Relaxed structures: HfTeH2

One point defect at a time was put into HfTeH2: H vacancy (site 1 of 2); H vacancy (site 2 of 2). The perfect cell has 64 atoms. Its lattice was held, and the atoms relaxed.

A neutral H vacancy (site 1 of 2) in HfTeH2 (R3m), 64-atom cell, relaxed in r2SCAN:
{"group": "R3m", "cell": {"a": 14.326, "c": 14.94}, "sites": [["H", "3a", 0, 0, 0.1194], ["H", "9b", 0.0013, 0.5007, 0.8167], ["H", "9b", 0.0569, 0.1139, 0.7859], ["H", "9b", 0.0841, 0.1682, 0.4832], ["H", "9b", 0.1648, 0.0824, 0.1538], ["H", "9b", 0.1687, 0.0843, 0.4539], ["H", "9b", 0.169, 0.3379, 0.455], ["H", "18c", 0.0057, 0.2485, 0.8125], ["H", "18c", 0.0857, 0.4167, 0.7868], ["Hf", "3a", 0, 0, 0.5012], ["Hf", "9b", 0.083, 0.1661, 0.1671], ["Hf", "9b", 0.1692, 0.0846, 0.8341], ["Hf", "9b", 0.1701, 0.3403, 0.8347], ["Hf", "18c", 0.0837, 0.4164, 0.1673], ["Te", "3a", 0, 0, 0.3012], ["Te", "9b", 0.0025, 0.5012, 0.3019], ["Te", "9b", 0.084, 0.168, 0.9658], ["Te", "9b", 0.1668, 0.0834, 0.6335], ["Te", "18c", 0.0011, 0.2505, 0.3013]]}

A neutral H vacancy (site 1 of 2) in HfTeH2 (R3m), 64-atom cell, relaxed in PBEsol:
{"group": "R3m", "cell": {"a": 14.161, "c": 14.76}, "sites": [["H", "3a", 0, 0, 0.1184], ["H", "9b", 0.001, 0.5005, 0.8156], ["H", "9b", 0.0599, 0.1198, 0.7837], ["H", "9b", 0.0839, 0.1679, 0.4823], ["H", "9b", 0.1652, 0.0826, 0.1524], ["H", "9b", 0.1682, 0.0841, 0.4534], ["H", "9b", 0.1685, 0.3369, 0.4542], ["H", "18c", 0.0043, 0.2489, 0.8116], ["H", "18c", 0.085, 0.4164, 0.7858], ["Hf", "3a", 0, 0, 0.502], ["Hf", "9b", 0.083, 0.1661, 0.1674], ["Hf", "9b", 0.1691, 0.0845, 0.8347], ["Hf", "9b", 0.1693, 0.3386, 0.835], ["Hf", "18c", 0.0835, 0.4163, 0.1678], ["Te", "3a", 0, 0, 0.3027], ["Te", "9b", 0.0023, 0.5012, 0.3034], ["Te", "9b", 0.0839, 0.1678, 0.9676], ["Te", "9b", 0.1669, 0.0835, 0.6355], ["Te", "18c", 0.0008, 0.2502, 0.3028]]}

A neutral H vacancy (site 2 of 2) in HfTeH2 (R3m), 64-atom cell, relaxed in r2SCAN:
{"group": "R3m", "cell": {"a": 14.326, "c": 14.94}, "sites": [["H", "3a", 0, 0, 0.567], ["H", "9b", 0.0009, 0.5005, 0.8705], ["H", "9b", 0.0832, 0.1664, 0.2352], ["H", "9b", 0.0844, 0.1688, 0.5376], ["H", "9b", 0.1515, 0.0758, 0.8912], ["H", "9b", 0.1666, 0.0833, 0.2032], ["H", "9b", 0.1675, 0.335, 0.9027], ["H", "18c", 0.0003, 0.2514, 0.5669], ["H", "18c", 0.0006, 0.2468, 0.8703], ["Hf", "3a", 0, 0, 0.25], ["Hf", "9b", 0.0002, 0.5001, 0.2505], ["Hf", "9b", 0.0861, 0.1721, 0.9174], ["Hf", "9b", 0.1668, 0.0834, 0.5842], ["Hf", "18c", 0.0007, 0.2495, 0.2508], ["Te", "3a", 0, 0, 0.0467], ["Te", "9b", 0.0828, 0.1656, 0.7176], ["Te", "9b", 0.1664, 0.0832, 0.3843], ["Te", "9b", 0.1668, 0.3335, 0.3844], ["Te", "18c", 0.0829, 0.4157, 0.7177]]}

A neutral H vacancy (site 2 of 2) in HfTeH2 (R3m), 64-atom cell, relaxed in PBEsol:
{"group": "R3m", "cell": {"a": 14.161, "c": 14.76}, "sites": [["H", "3a", 0, 0, 0.5661], ["H", "9b", 0.0007, 0.5003, 0.8696], ["H", "9b", 0.0831, 0.1663, 0.2336], ["H", "9b", 0.0841, 0.1682, 0.5368], ["H", "9b", 0.1555, 0.0777, 0.8907], ["H", "9b", 0.1668, 0.0834, 0.2022], ["H", "9b", 0.1674, 0.3349, 0.9018], ["H", "18c", 0.0004, 0.2511, 0.5657], ["H", "18c", 0.0009, 0.248, 0.8693], ["Hf", "3a", 0, 0, 0.2502], ["Hf", "9b", 0.0857, 0.1714, 0.9178], ["Hf", "9b", 0.1667, 0.0834, 0.5846], ["Hf", "9b", 0.1668, 0.3336, 0.5843], ["Hf", "18c", 0.0006, 0.2496, 0.2511], ["Te", "3a", 0, 0, 0.0486], ["Te", "9b", 0.0828, 0.1656, 0.7193], ["Te", "9b", 0.1663, 0.0832, 0.3857], ["Te", "9b", 0.1668, 0.3335, 0.386], ["Te", "18c", 0.0828, 0.4159, 0.7192]]}
